Relaxed structures: CuPN2

In CuPN2, one P atom in 8 was replaced by Fe or Co. All runs used one cell of 32 atoms, in which the atoms and the lattice relaxed.

Fe substituting for P in CuPN2 (I-42d), 1 in 8, spin-polarized, relaxed in r2SCAN:
{"group": "I-4", "cell": {"a": 6.317, "c": 15.696}, "sites": [["Cu", "4e", 0, 0, 0.2469], ["Cu", "4f", 0, 0.5, 0.5108], ["Cu", "8g", 0.2394, 0.7426, 0.6296], ["Fe", "2d", 0, 0.5, 0.75], ["N", "8g", 0.029, 0.219, 0.0571], ["N", "8g", 0.0388, 0.7054, 0.3143], ["N", "8g", 0.0427, 0.7383, 0.8219], ["N", "8g", 0.0517, 0.2042, 0.5618], ["P", "2a", 0, 0, 0], ["P", "2b", 0, 0, 0.5], ["P", "2c", 0, 0.5, 0.25], ["P", "8g", 0.2349, 0.2524, 0.1217]]}

Fe substituting for P in CuPN2 (I-42d), 1 in 8, spin-polarized, relaxed in PBEsol (doubtful):
{"group": "I-4", "cell": {"a": 6.241, "c": 15.731}, "sites": [["Cu", "4e", 0, 0, 0.2467], ["Cu", "4f", 0, 0.5, 0.5071], ["Cu", "8g", 0.2391, 0.7392, 0.6299], ["Fe", "2d", 0, 0.5, 0.75], ["N", "8g", 0.0284, 0.2181, 0.0596], ["N", "8g", 0.0357, 0.7098, 0.3137], ["N", "8g", 0.0401, 0.7302, 0.818], ["N", "8g", 0.0455, 0.2081, 0.5621], ["P", "2a", 0, 0, 0], ["P", "2b", 0, 0, 0.5], ["P", "2c", 0, 0.5, 0.25], ["P", "8g", 0.2399, 0.2532, 0.1225]]}

Co substituting for P in CuPN2 (I-42d), 1 in 8, relaxed in r2SCAN:
{"group": "I-4", "cell": {"a": 6.3, "c": 15.633}, "sites": [["Co", "2d", 0, 0.5, 0.75], ["Cu", "4e", 0, 0, 0.2435], ["Cu", "4f", 0, 0.5, 0.5073], ["Cu", "8g", 0.2386, 0.2598, 0.8696], ["N", "8g", 0.0311, 0.2159, 0.0591], ["N", "8g", 0.0388, 0.7068, 0.3138], ["N", "8g", 0.0419, 0.7306, 0.8192], ["N", "8g", 0.049, 0.2051, 0.5619], ["P", "2a", 0, 0, 0], ["P", "2b", 0, 0, 0.5], ["P", "2c", 0, 0.5, 0.25], ["P", "8g", 0.2397, 0.2531, 0.1224]]}

Co substituting for P in CuPN2 (I-42d), 1 in 8, relaxed in PBEsol:
{"group": "I-4", "cell": {"a": 6.242, "c": 15.748}, "sites": [["Co", "2d", 0, 0.5, 0.75], ["Cu", "4e", 0, 0, 0.2442], ["Cu", "4f", 0, 0.5, 0.5069], ["Cu", "8g", 0.2401, 0.2586, 0.8712], ["N", "8g", 0.029, 0.2186, 0.0593], ["N", "8g", 0.0362, 0.7102, 0.3136], ["N", "8g", 0.0384, 0.7323, 0.8187], ["N", "8g", 0.0453, 0.2081, 0.5621], ["P", "2a", 0, 0, 0], ["P", "2b", 0, 0, 0.5], ["P", "2c", 0, 0.5, 0.25], ["P", "8g", 0.2405, 0.2524, 0.1228]]}
